Relaxed structures: K3NaCr2O8

Hydrostatic pressure was applied to K3NaCr2O8. The atoms and the lattice relaxed at each pressure.

K3NaCr2O8 (P-3m1), at 1.5 GPa, relaxed in PBE (VASP):
{"group": "P-3m1", "cell": {"a": 5.853, "c": 7.521}, "sites": [["Cr", "2d", "1/3", "2/3", 0.2764], ["K", "1b", 0, 0, 0.5], ["K", "2d", "1/3", "2/3", 0.8375], ["Na", "1a", 0, 0, 0], ["O", "2d", "1/3", "2/3", 0.4939], ["O", "6i", 0.1798, 0.3596, 0.1985]]}

K3NaCr2O8 (P-3m1), at 3 GPa, relaxed in PBE (VASP):
{"group": "P-3m1", "cell": {"a": 5.773, "c": 7.438}, "sites": [["Cr", "2d", "1/3", "2/3", 0.2796], ["K", "1b", 0, 0, 0.5], ["K", "2d", "1/3", "2/3", 0.8424], ["Na", "1a", 0, 0, 0], ["O", "2d", "1/3", "2/3", 0.4992], ["O", "6i", 0.1782, 0.3563, 0.2001]]}

K3NaCr2O8 (P-3m1), at 6 GPa, relaxed in PBE (VASP):
{"group": "P-3m1", "cell": {"a": 5.645, "c": 7.321}, "sites": [["Cr", "2d", "1/3", "2/3", 0.2846], ["K", "1b", 0, 0, 0.5], ["K", "2d", "1/3", "2/3", 0.8499], ["Na", "1a", 0, 0, 0], ["O", "2d", "1/3", "2/3", 0.5073], ["O", "6i", 0.1756, 0.3511, 0.2026]]}
